Relaxed structures: MoVS2Se2

One point defect at a time was put into MoVS2Se2: Mo-on-Se antisite (next to 3 V); Mo vacancy. The perfect cell has 24 atoms. Its lattice was held, and the atoms relaxed.

MoVS2Se2 (P3m1), spin-polarized, relaxed in rev-vdW-DF2 (VASP):
{"group": "P3m1", "cell": {"a": 3.237, "c": 12.423}, "sites": [["Mo", "1a", 0, 0, 0.2465], ["S", "1a", 0, 0, 0.6282], ["S", "1c", "2/3", "1/3", 0.1235], ["Se", "1a", 0, 0, 0.8754], ["Se", "1c", "2/3", "1/3", 0.3844], ["V", "1c", "2/3", "1/3", 0.742]]}

A neutral Mo-on-Se antisite (next to 3 V) in MoVS2Se2 (P3m1), 24-atom cell, spin-polarized, relaxed in rev-vdW-DF2 (VASP):
{"group": "P3m1", "cell": {"a": 6.474, "c": 12.423}, "sites": [["Mo", "1a", 0, 0, 0.2452], ["Mo", "1a", 0, 0, 0.8571], ["Mo", "3d", 0.0004, 0.5002, 0.2439], ["S", "1a", 0, 0, 0.6608], ["S", "1b", "1/3", "2/3", 0.121], ["S", "3d", 0.0062, 0.5031, 0.626], ["S", "3d", 0.3305, 0.1652, 0.1208], ["Se", "1b", "1/3", "2/3", 0.3821], ["Se", "3d", 0.0056, 0.5028, 0.8807], ["Se", "3d", 0.3339, 0.167, 0.3824], ["V", "1b", "1/3", "2/3", 0.7443], ["V", "3d", 0.3605, 0.1803, 0.7427]]}

A neutral Mo vacancy in MoVS2Se2 (P3m1), 24-atom cell, spin-polarized, relaxed in rev-vdW-DF2 (VASP):
{"group": "P3m1", "cell": {"a": 6.474, "c": 12.423}, "sites": [["Mo", "3d", 0.5035, 0.0069, 0.2397], ["S", "1a", 0, 0, 0.6288], ["S", "1b", "1/3", "2/3", 0.1196], ["S", "3d", 0.0011, 0.5006, 0.6297], ["S", "3d", 0.3224, 0.1612, 0.1284], ["Se", "1a", 0, 0, 0.8756], ["Se", "1b", "1/3", "2/3", 0.3765], ["Se", "3d", 0.3421, 0.171, 0.3858], ["Se", "3d", 0.5006, 0.0012, 0.8768], ["V", "1b", "1/3", "2/3", 0.744], ["V", "3d", 0.3335, 0.1668, 0.7426]]}
